Crystal record: MnC4N6 (P42/mnm)

The starting structure is a calculated one from the Materials Cloud three-dimensional crystals database, as copied in the data set Massive Atomic Diversity.

How was it computed?
Structure relaxed by PBEsol in the program VASP. Also run on that structure: the hybrid HSE06 (VASP).

Computing times, on virtual CPUs of a shared Intel Xeon server
Method | k-points | One run
PBEsol (VASP) | 3×3×3 | not given
r2SCAN (VASP) | 3×3×3 | not given
SCAN+rVV10 (VASP) | 3×3×3 | not given
DD-RSH-CAM (VASP) | 2×2×2 | not given
HSE06 (VASP) | 2×2×2 | not given
PBEsol+DMFT (w2dynamics) | 6×6×6 | 9.6 min on 8 CPUs
One run is the wall time to compute the 22-atom cell from scratch, at fixed geometry with those k-points, plus any analysis of its bands, orbitals and charges, which differs between methods. One run of DD-RSH-CAM (VASP) leaves out the run for its permittivity. DMFT's k-points and times are for primitive cells, which can have fewer atoms, and one run covers its bands and all the iterations of its loop.

The formation energy's elemental references include diamond-cubic C and antiferromagnetic fcc Mn. Bulk MnC4N6 was computed with parallel spins. At its relaxed geometry under PBEsol, one antiparallel start ends about 30 meV per magnetic atom lower, so the moment, gap and stability given are not the ground state's.

Where are the atoms?
The crystal is tetragonal (P42/mnm). Its primitive cell in extended XYZ format, in Å:
22
Lattice="6.8889 0 0 0 6.8889 0 0 0 7.5171" pbc="T T T"
C 2.081 2.081 1.141
C 4.808 4.808 6.376
C 1.363 5.526 4.899
C 5.526 1.363 2.618
C 4.808 4.808 1.141
C 2.081 2.081 6.376
C 5.526 1.363 4.899
C 1.363 5.526 2.618
N 1.639 1.639 0
N 5.25 5.25 0
N 1.806 5.083 3.759
N 5.083 1.806 3.759
N 2.414 2.414 2.218
N 4.475 4.475 5.299
N 1.031 5.858 5.976
N 5.858 1.031 1.541
N 4.475 4.475 2.218
N 2.414 2.414 5.299
N 5.858 1.031 5.976
N 1.031 5.858 1.541
Mn 0 0 0
Mn 3.444 3.444 3.759

What is known of its stability?
At 0 K, PBEsol finds no imaginary vibration at the zone centre, though PBEsol in the program GPAW finds almost no stiffness against one strain. In PBEsol it is unstable against its elements.

What does the calculation predict?
Property | PBEsol | HSE06
Band gap (eV) | 1.14 | 4.21
Formation energy (eV/atom) | 0.251 | n/a
Spin moment per atom (μB) | 0.45 | 0.45
Volume per atom (Å³) | 16.22 | n/a

In PBEsol the valence edge is mainly Mn d; the conduction edge is mainly Mn d. In GPAW, PBEsol gives a formation energy of 0.296 eV/atom. The hybrid DD-RSH-CAM in the program VASP disagrees on the band gap, giving 7.12 eV. Dynamical mean-field theory (PBEsol+DMFT in w2dynamics; U = 6.8 eV and J = 0.76 eV on Mn d; a static U of 6 eV on N p) describes the paramagnet at 600 K. Such results depend on U and J, and a gap is typically 0.6 eV off. The paramagnet is an insulator, whose states are 58% Mn d just below the gap and 33% just above. It has a gap of about 3.6 eV and unscreened d moments of up to 4.7 μB.